TaTiSi2P2 (P4mm)

This crystal was built from TaNbSi2P2 (P4mm) by replacing Nb by Ti.

Method
PBEsol: plane-wave DFT, gave the structure
PET-OMAD-S: machine-learned potential, relaxed for itself

Computing times, on virtual CPUs of a shared AMD EPYC server
Method | k-points | One run
PBEsol | 11×11×5 | 21 s on 1 CPU
r2SCAN | 11×11×5 | 43 s on 1 CPU
HSE06 | 9×9×4 | 63 s on 2 CPUs
PET-OMAD-S | n/a | under 1 s on 1 CPU
PBEsol+DMFT (w2dynamics) | 14×14×6 | not given
One run is the wall time to compute the 6-atom cell from scratch, at fixed geometry with those k-points, plus any analysis of its bands, orbitals and charges, which differs between methods. DMFT's k-points and times are for primitive cells, which can have fewer atoms, and one run covers its bands and all the iterations of its loop.

The formation energy's elemental references include orthorhombic P. The plasma energy is the unscreened one, from the bands' slopes on the Fermi surface, which was sampled on a fine grid of its own, and not on the k-mesh. It is not the plasmon's energy, which is shifted by transitions between bands. Among metals that have been measured, Drude fits to optical data mostly come within 10% of such values for simple and noble metals. They are up to about 40% lower for transition metals and their compounds, and lower still for strongly correlated ones. The mean over directions is a root mean square, and can be far from the value in any one direction: here the values in the basal plane and along c differ by a factor of up to 2.1. Spin-orbit coupling can matter with Ta: in tests on metals with 5d elements, it lowered the plasma energy by 5% typically and 17% at most. The resistivity is only the part that phonons cause in a perfect, ordered crystal, by the Boltzmann equation with harmonic phonons and no thermal expansion. In tests, half of 74 compounds measured 1.1 to 2 times r2SCAN's value, or 1.2 to 2.1 times PBEsol's, in part from their defects. A quarter measured more, carbides often several times as much, and a few about a third less than was computed. Spin-orbit coupling is left out, and can matter with Ta: in tests with Ta, W, Re, Ir and Pt, leaving it out put the resistivity 4 to 36% low. The mean over directions is the inverse of the mean conductivity, and is near a polycrystal's value.

Structure
data_TaTiSi2P2
_symmetry_space_group_name_H-M 'P4mm'
_symmetry_Int_Tables_number 99
_cell_length_a 3.376
_cell_length_b 3.376
_cell_length_c 7.661
_cell_angle_alpha 90
_cell_angle_beta 90
_cell_angle_gamma 90
loop_
_atom_site_label
_atom_site_fract_x
_atom_site_fract_y
_atom_site_fract_z
Si1 0 0.5 0.7315
P1 0 0 0.3452
P2 0.5 0.5 0.1352
Ti1 0.5 0.5 0.4671
Ta1 0 0 0.0023

Stability
At 0 K, PBEsol finds no imaginary vibration in a supercell of 192 atoms, though r2SCAN in a DFT program finds an imaginary vibration in a supercell of 192 atoms, which may only come from too few k-points.

Properties
Formation energy (eV/atom): PBEsol gives −0.773, PET-OMAD-S gives −0.777
Volume per atom (Å³): PBEsol gives 14.55, PET-OMAD-S gives 14.56
Resistivity from phonons at 300 K (mean over directions), in μΩ cm: PBEsol gives 20.5
Drude plasma energy (mean over directions), in eV: PBEsol gives 3.72

It has no band gap in PBEsol, and the states at the Fermi level are mainly Ti d and Ta d. It has none in HSE06 either. Dynamical mean-field theory (PBEsol+DMFT in w2dynamics; U = 3.7 eV and J = 0.57 eV on Ti d; a static U of 2 eV on P p) describes the paramagnet at 600 K. Such results depend on U and J, and some true Mott insulators stay metals. The paramagnet is a Fermi liquid. It has a mass enhancement of 1.0 and no large unscreened d moment.